Computed properties of IrNiGeSi (Pmc21)

This crystal was modelled from PtNiGeSi (Pmc21; itself made from NiGe by substitution) by replacing Pt by Ir.

How was it computed?
VASP relaxed the cell in PBEsol, with PBE PAW potentials (Si, Ni, Ge_d, Ir), a 500 eV cutoff, Gaussian smearing of 0.1 eV. A copy was also relaxed with the machine-learned potential MACE-MPA-0.

Computing times, on virtual CPUs of a shared server
Method | k-points | One run
PBEsol (VASP) | 11×7×7 | not given
r2SCAN (GPAW) | 11×7×7 | 2.5 min on 8 CPUs
MACE-MPA-0 | n/a | under 1 s on 1 CPU
One run is the wall time to compute the 8-atom cell from scratch, at fixed geometry with those k-points, plus any analysis of its bands, orbitals and charges, which differs between methods.

The density of states is a broadened average over interpolated bands, and can be 20% or more from the value at the Fermi level itself. The properties listed below are for a state with no moment on Ni.

Where are the atoms?
data_IrNiGeSi
_symmetry_space_group_name_H-M 'Pmc21'
_symmetry_Int_Tables_number 26
_cell_length_a 3.414
_cell_length_b 5.927
_cell_length_c 5.414
_cell_angle_alpha 90
_cell_angle_beta 90
_cell_angle_gamma 90
loop_
_atom_site_label
_atom_site_fract_x
_atom_site_fract_y
_atom_site_fract_z
Si1 0.5 0.1617 0.8165
Ni1 0 0.0513 0.5047
Ge1 0 0.3144 0.1804
Ir1 0.5 0.435 0.4984

What does the calculation predict?
Formation energy (eV/atom): PBEsol gives −0.472, MACE-MPA-0 gives −0.418
Volume per atom (Å³): PBEsol gives 13.70, MACE-MPA-0 gives 14.09
Bulk modulus (GPa): MACE-MPA-0 gives 169
Density of states at E_F (states/eV per atom): PBEsol gives 0.34

It has no band gap in PBEsol, and the states at the Fermi level are mainly Ir d and Ni d.

What is known of its stability?
At 0 K, MACE-MPA-0 finds no imaginary vibration in a supercell of 16 atoms.